Relaxed structures: Sr3PbH2

In Sr3PbH2, every Pb atom was replaced by Si, Ge or Sn. Each began in the structure of Sr3PbH2, and the atoms and the lattice relaxed within its symmetry.

Sr3PbH2 (Cmcm), relaxed in HSE06:
{"group": "Cmcm", "cell": {"a": 9.589, "b": 12.382, "c": 5.575}, "sites": [["H", "8e", 0.1524, 0, 0], ["Pb", "4c", 0, 0.3036, 0.25], ["Sr", "4c", 0, 0.109, 0.75], ["Sr", "8g", 0.2024, 0.3864, 0.75]]}

Sr3PbH2 (Cmcm), relaxed in r2SCAN+rVV10:
{"group": "Cmcm", "cell": {"a": 9.5, "b": 12.284, "c": 5.554}, "sites": [["H", "8e", 0.1522, 0, 0], ["Pb", "4c", 0, 0.3041, 0.25], ["Sr", "4c", 0, 0.1099, 0.75], ["Sr", "8g", 0.2018, 0.3867, 0.75]]}

Sr3SiH2 (Cmcm), relaxed in PBEsol:
{"group": "Cmcm", "cell": {"a": 9.274, "b": 12.293, "c": 5.141}, "sites": [["H", "8e", 0.1599, 0, 0], ["Si", "4c", 0, 0.2891, 0.25], ["Sr", "4c", 0, 0.1105, 0.75], ["Sr", "8g", 0.1986, 0.377, 0.75]]}

Sr3SiH2 (Cmcm), relaxed in r2SCAN:
{"group": "Cmcm", "cell": {"a": 9.371, "b": 12.459, "c": 5.204}, "sites": [["H", "8e", 0.16, 0, 0], ["Si", "4c", 0, 0.2884, 0.25], ["Sr", "4c", 0, 0.1102, 0.75], ["Sr", "8g", 0.1989, 0.3771, 0.75]]}

Sr3SiH2 (Cmcm), relaxed in r2SCAN+rVV10:
{"group": "Cmcm", "cell": {"a": 9.325, "b": 12.363, "c": 5.195}, "sites": [["H", "8e", 0.159, 0, 0], ["Si", "4c", 0, 0.2904, 0.25], ["Sr", "4c", 0, 0.1111, 0.75], ["Sr", "8g", 0.1985, 0.378, 0.75]]}

Sr3GeH2 (Cmcm), relaxed in PBEsol:
{"group": "Cmcm", "cell": {"a": 9.304, "b": 12.291, "c": 5.168}, "sites": [["Ge", "4c", 0, 0.2905, 0.25], ["H", "8e", 0.159, 0, 0], ["Sr", "4c", 0, 0.1104, 0.75], ["Sr", "8g", 0.1986, 0.378, 0.75]]}

Sr3GeH2 (Cmcm), relaxed in r2SCAN:
{"group": "Cmcm", "cell": {"a": 9.393, "b": 12.464, "c": 5.218}, "sites": [["Ge", "4c", 0, 0.2891, 0.25], ["H", "8e", 0.1595, 0, 0], ["Sr", "4c", 0, 0.11, 0.75], ["Sr", "8g", 0.1988, 0.3777, 0.75]]}

Sr3GeH2 (Cmcm), relaxed in r2SCAN+rVV10:
{"group": "Cmcm", "cell": {"a": 9.342, "b": 12.367, "c": 5.206}, "sites": [["Ge", "4c", 0, 0.2909, 0.25], ["H", "8e", 0.1587, 0, 0], ["Sr", "4c", 0, 0.1109, 0.75], ["Sr", "8g", 0.1983, 0.3785, 0.75]]}

Sr3SnH2 (Cmcm), relaxed in PBEsol:
{"group": "Cmcm", "cell": {"a": 9.405, "b": 12.138, "c": 5.486}, "sites": [["H", "8e", 0.1525, 0, 0], ["Sn", "4c", 0, 0.304, 0.25], ["Sr", "4c", 0, 0.1104, 0.75], ["Sr", "8g", 0.2017, 0.3858, 0.75]]}

Sr3SnH2 (Cmcm), relaxed in r2SCAN:
{"group": "Cmcm", "cell": {"a": 9.531, "b": 12.338, "c": 5.53}, "sites": [["H", "8e", 0.153, 0, 0], ["Sn", "4c", 0, 0.3022, 0.25], ["Sr", "4c", 0, 0.1099, 0.75], ["Sr", "8g", 0.2017, 0.3857, 0.75]]}

Sr3SnH2 (Cmcm), relaxed in r2SCAN+rVV10:
{"group": "Cmcm", "cell": {"a": 9.467, "b": 12.245, "c": 5.52}, "sites": [["H", "8e", 0.1525, 0, 0], ["Sn", "4c", 0, 0.3034, 0.25], ["Sr", "4c", 0, 0.1106, 0.75], ["Sr", "8g", 0.2014, 0.3862, 0.75]]}

Sr3GeH2 (Cmcm), held on the lattice of Sr3PbH2, relaxed in HSE06:
{"group": "Cmcm", "cell": {"a": 9.589, "b": 12.383, "c": 5.574}, "sites": [["Ge", "4c", 0, 0.289, 0.25], ["H", "8e", 0.1583, 0, 0], ["Sr", "4c", 0, 0.1065, 0.75], ["Sr", "8g", 0.2034, 0.3787, 0.75]]}

Sr3GeH2 (Cmcm), held on the lattice of Sr3PbH2, relaxed in PBEsol:
{"group": "Cmcm", "cell": {"a": 9.445, "b": 12.179, "c": 5.537}, "sites": [["Ge", "4c", 0, 0.2903, 0.25], ["H", "8e", 0.1579, 0, 0], ["Sr", "4c", 0, 0.1069, 0.75], ["Sr", "8g", 0.2032, 0.3789, 0.75]]}

Sr3GeH2 (Cmcm), held on the lattice of Sr3PbH2, relaxed in r2SCAN:
{"group": "Cmcm", "cell": {"a": 9.569, "b": 12.377, "c": 5.569}, "sites": [["Ge", "4c", 0, 0.2879, 0.25], ["H", "8e", 0.1587, 0, 0], ["Sr", "4c", 0, 0.1064, 0.75], ["Sr", "8g", 0.2032, 0.3784, 0.75]]}

Sr3GeH2 (Cmcm), held on the lattice of Sr3PbH2, relaxed in r2SCAN+rVV10:
{"group": "Cmcm", "cell": {"a": 9.499, "b": 12.283, "c": 5.555}, "sites": [["Ge", "4c", 0, 0.2906, 0.25], ["H", "8e", 0.1578, 0, 0], ["Sr", "4c", 0, 0.1076, 0.75], ["Sr", "8g", 0.2023, 0.3794, 0.75]]}
